Relaxed structures: Ni2Cu7

The amount of Pd in Ni2Cu7 was varied, by putting it in place of one Cu atom (13-fold site) in cells of 27, 18 and 9 atoms. In each cell the atoms and the lattice relaxed.

Ni2Cu7 (P-62m), relaxed in PBEsol:
{"group": "P-62m", "cell": {"a": 6.875, "c": 2.456}, "sites": [["Cu", "1b", 0, 0, 0.5], ["Cu", "3f", 0, 0.6909, 0], ["Cu", "3g", 0, 0.361, 0.5], ["Ni", "2c", "1/3", "2/3", 0]]}

Ni2Cu7 (P-62m), relaxed in HSE06:
{"group": "P-62m", "cell": {"a": 6.965, "c": 2.504}, "sites": [["Cu", "1b", 0, 0, 0.5], ["Cu", "3f", 0, 0.6902, 0], ["Cu", "3g", 0, 0.3613, 0.5], ["Ni", "2c", "1/3", "2/3", 0]]}

Pd substituting for Cu (13-fold site) in Ni2Cu7 (P-62m), 4.76% Pd, relaxed in r2SCAN:
{"group": "Amm2", "cell": {"a": 7.413, "b": 12.007, "c": 6.926}, "sites": [["Cu", "2a", 0, 0, 0.0068], ["Cu", "2b", 0.5, 0, 0.3076], ["Cu", "4c", 0.169, 0, 0.3079], ["Cu", "4c", 0.3335, 0, 0.9981], ["Cu", "4c", 0.3387, 0, 0.6381], ["Cu", "4d", 0, 0.181, 0.182], ["Cu", "4e", 0.5, 0.1549, 0.8439], ["Cu", "8f", 0.1675, 0.1557, 0.8473], ["Cu", "8f", 0.3338, 0.1799, 0.1795], ["Ni", "4e", 0.5, 0.1673, 0.4981], ["Ni", "8f", 0.1704, 0.1678, 0.4998], ["Pd", "2a", 0, 0, 0.6426]]}

Pd substituting for Cu (13-fold site) in Ni2Cu7 (P-62m), 4.76% Pd, relaxed in PBEsol:
{"group": "Amm2", "cell": {"a": 7.392, "b": 11.962, "c": 6.901}, "sites": [["Cu", "2a", 0, 0, 0.0065], ["Cu", "2b", 0.5, 0, 0.3073], ["Cu", "4c", 0.1689, 0, 0.3076], ["Cu", "4c", 0.3335, 0, 0.9983], ["Cu", "4c", 0.3385, 0, 0.6379], ["Cu", "4d", 0, 0.1811, 0.182], ["Cu", "4e", 0.5, 0.1546, 0.8441], ["Cu", "8f", 0.1673, 0.1554, 0.8474], ["Cu", "8f", 0.3338, 0.1801, 0.1797], ["Ni", "4e", 0.5, 0.1673, 0.4982], ["Ni", "8f", 0.1701, 0.1677, 0.4999], ["Pd", "2a", 0, 0, 0.6421]]}

Pd substituting for Cu (13-fold site) in Ni2Cu7 (P-62m), 4.76% Pd, relaxed in HSE06:
{"group": "Amm2", "cell": {"a": 7.494, "b": 12.146, "c": 7.005}, "sites": [["Cu", "2a", 0, 0, 0.006], ["Cu", "2b", 0.5, 0, 0.3085], ["Cu", "4c", 0.1684, 0, 0.3095], ["Cu", "4c", 0.3332, 0, 0.9986], ["Cu", "4c", 0.338, 0, 0.638], ["Cu", "4d", 0, 0.1811, 0.1817], ["Cu", "4e", 0.5, 0.1554, 0.8444], ["Cu", "8f", 0.1674, 0.1557, 0.8459], ["Cu", "8f", 0.3337, 0.1803, 0.1799], ["Ni", "4e", 0.5, 0.1669, 0.4989], ["Ni", "8f", 0.1699, 0.168, 0.4994], ["Pd", "2a", 0, 0, 0.6429]]}

Pd substituting for Cu (13-fold site) in Ni2Cu7 (P-62m), 7.14% Pd, relaxed in r2SCAN:
{"group": "Amm2", "cell": {"a": 4.956, "b": 12.027, "c": 6.938}, "sites": [["Cu", "2a", 0, 0, 0.6375], ["Cu", "2a", 0, 0, 0.9977], ["Cu", "2b", 0.5, 0, 0.0058], ["Cu", "4c", 0.2475, 0, 0.3069], ["Cu", "4d", 0, 0.1798, 0.1795], ["Cu", "4e", 0.5, 0.1809, 0.1813], ["Cu", "8f", 0.2491, 0.1556, 0.8466], ["Ni", "8f", 0.2464, 0.1682, 0.4988], ["Pd", "2b", 0.5, 0, 0.6419]]}

Pd substituting for Cu (13-fold site) in Ni2Cu7 (P-62m), 7.14% Pd, relaxed in PBEsol:
{"group": "Amm2", "cell": {"a": 4.941, "b": 11.98, "c": 6.912}, "sites": [["Cu", "2a", 0, 0, 0.9945], ["Cu", "2b", 0.5, 0, 0.0021], ["Cu", "2b", 0.5, 0, 0.3627], ["Cu", "4c", 0.2523, 0, 0.6933], ["Cu", "4d", 0, 0.181, 0.8187], ["Cu", "4e", 0.5, 0.18, 0.8203], ["Cu", "8f", 0.2507, 0.1553, 0.1533], ["Ni", "8f", 0.2534, 0.168, 0.5011], ["Pd", "2a", 0, 0, 0.3586]]}

Pd substituting for Cu (13-fold site) in Ni2Cu7 (P-62m), 7.14% Pd, relaxed in HSE06:
{"group": "Amm2", "cell": {"a": 5.01, "b": 12.16, "c": 7.014}, "sites": [["Cu", "2a", 0, 0, 0.9945], ["Cu", "2b", 0.5, 0, 0.0016], ["Cu", "2b", 0.5, 0, 0.3627], ["Cu", "4c", 0.2518, 0, 0.6913], ["Cu", "4d", 0, 0.1812, 0.8187], ["Cu", "4e", 0.5, 0.1803, 0.8203], ["Cu", "8f", 0.2508, 0.1556, 0.1545], ["Ni", "8f", 0.253, 0.1681, 0.5014], ["Pd", "2a", 0, 0, 0.3571]]}

Pd substituting for Cu (13-fold site) in Ni2Cu7 (P-62m), 14.3% Pd, relaxed in r2SCAN:
9
Lattice="0 0 -2.52 3.4744 -6.0179 0 -3.4781 -6.02 0" pbc="T T T"
Cu -0.961 -6.019 -1.26
Pd 2.218 -3.842 -1.26
Cu -1.259 -2.179 -1.26
Cu 0.014 -0.023 -1.26
Ni 0.018 -7.996 0
Cu 1.328 -6.039 0
Cu -2.387 -4.172 0
Ni -0.037 -4.016 0
Cu 1.055 -1.827 0

Pd substituting for Cu (13-fold site) in Ni2Cu7 (P-62m), 14.3% Pd, relaxed in PBEsol:
9
Lattice="0 0 -2.5098 3.4623 -5.9969 0 -3.4629 -5.9972 0" pbc="T T T"
Cu -0.955 -5.997 -1.255
Pd 2.21 -3.828 -1.255
Cu -1.255 -2.172 -1.255
Cu 0.013 -0.023 -1.255
Ni 0.018 -7.969 0
Cu 1.328 -6.016 0
Cu -2.379 -4.158 0
Ni -0.033 -4.001 0
Cu 1.051 -1.82 0

Pd substituting for Cu (13-fold site) in Ni2Cu7 (P-62m), 14.3% Pd, relaxed in HSE06:
9
Lattice="0 0 -2.5578 3.4983 -6.0592 0 -3.5093 -6.0656 0" pbc="T T T"
Cu 2.219 -8.261 -1.279
Cu -0.962 -6.058 -1.279
Pd 2.236 -3.873 -1.279
Cu 0.016 -0.028 -1.279
Ni 0.011 -8.049 0
Cu 1.337 -6.069 0
Cu -2.42 -4.198 0
Ni -0.042 -4.04 0
Cu 1.072 -1.857 0
